Relaxed structures: Ga

The crystal structure of Ga was changed from Cmce to bcc or fcc. The composition was held, and the atoms and the lattice relaxed within each structure's symmetry.

Ga (Cmce), relaxed in r2SCAN (VASP):
{"group": "Cmce", "cell": {"a": 4.453, "b": 7.573, "c": 4.544}, "sites": [["Ga", "8f", 0, 0.1559, 0.9132]]}

Ga (Im-3m), unstable to distortion according to a learned potential, relaxed in PBE+D3 (CP2K):
{"group": "Im-3m", "cell": {"a": 3.348}, "sites": [["Ga", "2a", 0, 0, 0]]}

Ga (Fm-3m), unstable to distortion according to a learned potential, relaxed in PBE+D3 (CP2K):
{"group": "Fm-3m", "cell": {"a": 4.199}, "sites": [["Ga", "4a", 0, 0, 0]]}
